Relaxed structures: Sc4P2SbAsO16

A uniaxial stress strained Sc4P2SbAsO16 along [010]. Positive strain is tensile. Indices refer to the conventional cell of the ordered crystal (Immm). The atoms and the rest of the lattice relaxed, so that the only stress is the imposed one.

Sc4P2SbAsO16 (Immm), relaxed in r2SCAN (VASP):
{"group": "Immm", "cell": {"a": 6.362, "b": 6.678, "c": 11.717}, "sites": [["As", "2c", 0, 0, 0.5], ["O", "4e", 0.2021, 0.5, 0.5], ["O", "4f", 0.2179, 0.5, 0], ["O", "8l", 0, 0.1747, 0.3703], ["O", "8l", 0, 0.1796, 0.1417], ["O", "8m", 0.2379, 0.5, 0.2478], ["P", "4i", 0, 0, 0.2547], ["Sb", "2a", 0, 0, 0], ["Sc", "4j", 0, 0.5, 0.1285], ["Sc", "4j", 0, 0.5, 0.3689]]}

Sc4P2SbAsO16 (Immm), -2.4% uniaxial strain along [010], relaxed in r2SCAN (VASP):
{"group": "Immm", "cell": {"a": 6.358, "b": 6.517, "c": 11.772}, "sites": [["As", "2c", 0, 0, 0.5], ["O", "4e", 0.2026, 0.5, 0.5], ["O", "4f", 0.2185, 0.5, 0], ["O", "8l", 0, 0.1766, 0.3703], ["O", "8l", 0, 0.181, 0.1422], ["O", "8m", 0.2386, 0.5, 0.2476], ["P", "4i", 0, 0, 0.2547], ["Sb", "2a", 0, 0, 0], ["Sc", "4j", 0, 0.5, 0.1286], ["Sc", "4j", 0, 0.5, 0.3686]]}

Sc4P2SbAsO16 (Immm), -2.4% uniaxial strain along [010], relaxed in PBEsol (VASP):
{"group": "Immm", "cell": {"a": 6.36, "b": 6.511, "c": 11.774}, "sites": [["As", "2c", 0, 0, 0.5], ["O", "4e", 0.2008, 0.5, 0.5], ["O", "4f", 0.2164, 0.5, 0], ["O", "8l", 0, 0.1775, 0.3696], ["O", "8l", 0, 0.1818, 0.1428], ["O", "8m", 0.2364, 0.5, 0.2477], ["P", "4i", 0, 0, 0.2546], ["Sb", "2a", 0, 0, 0], ["Sc", "4j", 0, 0.5, 0.1286], ["Sc", "4j", 0, 0.5, 0.3684]]}

Sc4P2SbAsO16 (Immm), -1.2% uniaxial strain along [010], relaxed in r2SCAN (VASP):
{"group": "Immm", "cell": {"a": 6.36, "b": 6.598, "c": 11.743}, "sites": [["As", "2c", 0, 0, 0.5], ["O", "4e", 0.2024, 0.5, 0.5], ["O", "4f", 0.2182, 0.5, 0], ["O", "8l", 0, 0.1757, 0.3703], ["O", "8l", 0, 0.1804, 0.1419], ["O", "8m", 0.2383, 0.5, 0.2477], ["P", "4i", 0, 0, 0.2547], ["Sb", "2a", 0, 0, 0], ["Sc", "4j", 0, 0.5, 0.1285], ["Sc", "4j", 0, 0.5, 0.3687]]}

Sc4P2SbAsO16 (Immm), -1.2% uniaxial strain along [010], relaxed in PBEsol (VASP):
{"group": "Immm", "cell": {"a": 6.363, "b": 6.591, "c": 11.743}, "sites": [["As", "2c", 0, 0, 0.5], ["O", "4e", 0.2006, 0.5, 0.5], ["O", "4f", 0.2161, 0.5, 0], ["O", "8l", 0, 0.1767, 0.3697], ["O", "8l", 0, 0.1812, 0.1426], ["O", "8m", 0.2361, 0.5, 0.2478], ["P", "4i", 0, 0, 0.2546], ["Sb", "2a", 0, 0, 0], ["Sc", "4j", 0, 0.5, 0.1286], ["Sc", "4j", 0, 0.5, 0.3685]]}

Sc4P2SbAsO16 (Immm), +1.2% uniaxial strain along [010], relaxed in r2SCAN (VASP):
{"group": "Immm", "cell": {"a": 6.363, "b": 6.758, "c": 11.692}, "sites": [["As", "2c", 0, 0, 0.5], ["O", "4e", 0.2018, 0.5, 0.5], ["O", "4f", 0.2176, 0.5, 0], ["O", "8l", 0, 0.1736, 0.3703], ["O", "8l", 0, 0.1787, 0.1416], ["O", "8m", 0.2376, 0.5, 0.2479], ["P", "4i", 0, 0, 0.2548], ["Sb", "2a", 0, 0, 0], ["Sc", "4j", 0, 0.5, 0.1285], ["Sc", "4j", 0, 0.5, 0.3689]]}

Sc4P2SbAsO16 (Immm), +1.2% uniaxial strain along [010], relaxed in PBEsol (VASP):
{"group": "Immm", "cell": {"a": 6.367, "b": 6.751, "c": 11.688}, "sites": [["As", "2c", 0, 0, 0.5], ["O", "4e", 0.2001, 0.5, 0.5], ["O", "4f", 0.2155, 0.5, 0], ["O", "8l", 0, 0.1745, 0.3697], ["O", "8l", 0, 0.1795, 0.1422], ["O", "8m", 0.2354, 0.5, 0.2479], ["P", "4i", 0, 0, 0.2547], ["Sb", "2a", 0, 0, 0], ["Sc", "4j", 0, 0.5, 0.1286], ["Sc", "4j", 0, 0.5, 0.3687]]}

Sc4P2SbAsO16 (Immm), +2.4% uniaxial strain along [010], relaxed in r2SCAN (VASP):
{"group": "Immm", "cell": {"a": 6.365, "b": 6.838, "c": 11.67}, "sites": [["As", "2c", 0, 0, 0.5], ["O", "4e", 0.2015, 0.5, 0.5], ["O", "4f", 0.2172, 0.5, 0], ["O", "8l", 0, 0.1723, 0.3704], ["O", "8l", 0, 0.1776, 0.1415], ["O", "8m", 0.2372, 0.5, 0.2479], ["P", "4i", 0, 0, 0.2548], ["Sb", "2a", 0, 0, 0], ["Sc", "4j", 0, 0.5, 0.1284], ["Sc", "4j", 0, 0.5, 0.369]]}

Sc4P2SbAsO16 (Immm), +2.4% uniaxial strain along [010], relaxed in PBEsol (VASP):
{"group": "Immm", "cell": {"a": 6.37, "b": 6.831, "c": 11.663}, "sites": [["As", "2c", 0, 0, 0.5], ["O", "4e", 0.1998, 0.5, 0.5], ["O", "4f", 0.2152, 0.5, 0], ["O", "8l", 0, 0.1733, 0.3697], ["O", "8l", 0, 0.1785, 0.1421], ["O", "8m", 0.235, 0.5, 0.248], ["P", "4i", 0, 0, 0.2547], ["Sb", "2a", 0, 0, 0], ["Sc", "4j", 0, 0.5, 0.1285], ["Sc", "4j", 0, 0.5, 0.3688]]}

Sc4P2SbAsO16 (Immm), +2.4% uniaxial strain along [010], other dimensions held, relaxed in r2SCAN (VASP):
{"group": "Immm", "cell": {"a": 6.362, "b": 6.838, "c": 11.717}, "sites": [["As", "2c", 0, 0, 0.5], ["O", "4e", 0.2013, 0.5, 0.5], ["O", "4f", 0.2171, 0.5, 0], ["O", "8l", 0, 0.1723, 0.3703], ["O", "8l", 0, 0.1776, 0.1414], ["O", "8m", 0.2371, 0.5, 0.2479], ["P", "4i", 0, 0, 0.2548], ["Sb", "2a", 0, 0, 0], ["Sc", "4j", 0, 0.5, 0.1284], ["Sc", "4j", 0, 0.5, 0.369]]}

Sc4P2SbAsO16 (Immm), +2.4% uniaxial strain along [010], other dimensions held, relaxed in PBEsol (VASP):
{"group": "Immm", "cell": {"a": 6.365, "b": 6.831, "c": 11.714}, "sites": [["As", "2c", 0, 0, 0.5], ["O", "4e", 0.1996, 0.5, 0.5], ["O", "4f", 0.215, 0.5, 0], ["O", "8l", 0, 0.1733, 0.3696], ["O", "8l", 0, 0.1784, 0.1421], ["O", "8m", 0.2349, 0.5, 0.248], ["P", "4i", 0, 0, 0.2547], ["Sb", "2a", 0, 0, 0], ["Sc", "4j", 0, 0.5, 0.1285], ["Sc", "4j", 0, 0.5, 0.3688]]}
